Relaxed structures: WMo2S6

One point defect at a time was put into WMo2S6: S vacancy (site 4 of 6); S vacancy (site 5 of 6). The perfect cell has 27 atoms. Its lattice was held, and the atoms relaxed.

WMo2S6 (Cm), relaxed in PBE+D3(BJ) (VASP):
{"group": "Cm", "cell": {"a": 12.142, "b": 3.154, "c": 9.438, "beta": 120.86}, "sites": [["Mo", "2a", 0.3331, 0, 0.667], ["Mo", "2a", 0.4992, 0.5, 0.9992], ["S", "2a", 0.0598, 0.5, 0.8597], ["S", "2a", 0.1617, 0.5, 0.585], ["S", "2a", 0.2267, 0, 0.1933], ["S", "2a", 0.3281, 0, 0.9175], ["S", "2a", 0.3937, 0.5, 0.5269], ["S", "2a", 0.4949, 0.5, 0.2514], ["W", "2a", 0.1667, 0.5, 0.3342]]}

A neutral S vacancy (site 4 of 6) in WMo2S6 (Cm), 27-atom cell, relaxed in PBE+D3(BJ) (VASP):
26
Lattice="6.0709 -4.7313 0.0595 6.0709 4.7313 0.0595 -4.9197 0 8.0545" pbc="T T T"
Mo 0.006 0 0.033
Mo 6.103 -1.577 0.063
Mo 6.103 1.577 0.063
S 1.686 -1.539 0.743
S 7.785 0 0.734
S 1.686 1.539 0.743
S 4.661 -3.138 1.202
S 4.695 0 1.182
S 4.661 3.138 1.202
Mo 0.362 -1.533 2.737
Mo 0.362 1.533 2.737
Mo 6.496 0 2.753
S 2.069 -3.088 3.388
S 2.069 3.088 3.388
S -1.084 0 3.827
S 5.036 -1.574 3.855
S 5.036 1.574 3.855
W 0.765 -3.134 5.388
W 0.722 0 5.359
W 0.765 3.134 5.388
S 2.434 -1.542 6.027
S -3.639 0 6.032
S 2.434 1.542 6.027
S -0.653 -1.558 6.539
S -0.653 1.558 6.539
S 5.431 0 6.588

A neutral S vacancy (site 5 of 6) in WMo2S6 (Cm), 27-atom cell, relaxed in PBE+D3(BJ) (VASP):
26
Lattice="6.0709 -4.7313 0.0595 6.0709 4.7313 0.0595 -4.9197 0 8.0545" pbc="T T T"
Mo 6.118 -1.543 0.082
Mo 12.115 0 0.132
Mo 6.118 1.543 0.082
S 1.677 -1.573 0.668
S 7.783 0 0.745
S 1.677 1.573 0.668
S 4.656 -3.084 1.186
S 4.656 3.084 1.186
Mo 6.48 0 2.717
Mo 6.454 -3.131 2.751
Mo 6.454 3.131 2.751
S 2.063 -3.176 3.39
S 2.052 0 3.374
S 2.063 3.176 3.39
S 5.025 -1.549 3.831
S -1.021 0 3.825
S 5.025 1.549 3.831
W 0.784 0 5.421
W 6.815 -1.576 5.465
W 6.815 1.576 5.465
S -3.66 0 6.038
S 2.456 -1.598 6.1
S 2.456 1.598 6.1
S -0.635 -1.541 6.579
S 5.388 0 6.593
S -0.635 1.541 6.579
